Relaxed structures: Sn2S3Se

In Sn2S3Se, every Sn atom was replaced by Ti, Zr or W. Each began in the structure of Sn2S3Se, and the atoms and the lattice relaxed within its symmetry.

Sn2S3Se (P3m1), relaxed in rev-vdW-DF2 (VASP):
{"group": "P3m1", "cell": {"a": 3.729, "c": 11.914}, "sites": [["S", "1a", 0, 0, 0.5044], ["S", "1a", 0, 0, 0.9934], ["S", "1c", "2/3", "1/3", 0.7514], ["Se", "1b", "1/3", "2/3", 0.2547], ["Sn", "1b", "1/3", "2/3", 0.6284], ["Sn", "1c", "2/3", "1/3", 0.1177]]}

Ti2S3Se (P3m1), relaxed in rev-vdW-DF2 (VASP):
{"group": "P3m1", "cell": {"a": 3.417, "c": 11.825}, "sites": [["S", "1a", 0, 0, 0.5088], ["S", "1a", 0, 0, 0.9981], ["S", "1c", "2/3", "1/3", 0.7482], ["Se", "1b", "1/3", "2/3", 0.2523], ["Ti", "1b", "1/3", "2/3", 0.6289], ["Ti", "1c", "2/3", "1/3", 0.1137]]}

Ti2S3Se (P3m1), held on the lattice of Sn2S3Se, relaxed in rev-vdW-DF2 (VASP):
{"group": "P3m1", "cell": {"a": 3.728, "c": 11.922}, "sites": [["S", "1a", 0, 0, 0.0116], ["S", "1a", 0, 0, 0.5202], ["S", "1c", "2/3", "1/3", 0.7354], ["Se", "1b", "1/3", "2/3", 0.2419], ["Ti", "1b", "1/3", "2/3", 0.6279], ["Ti", "1c", "2/3", "1/3", 0.113]]}
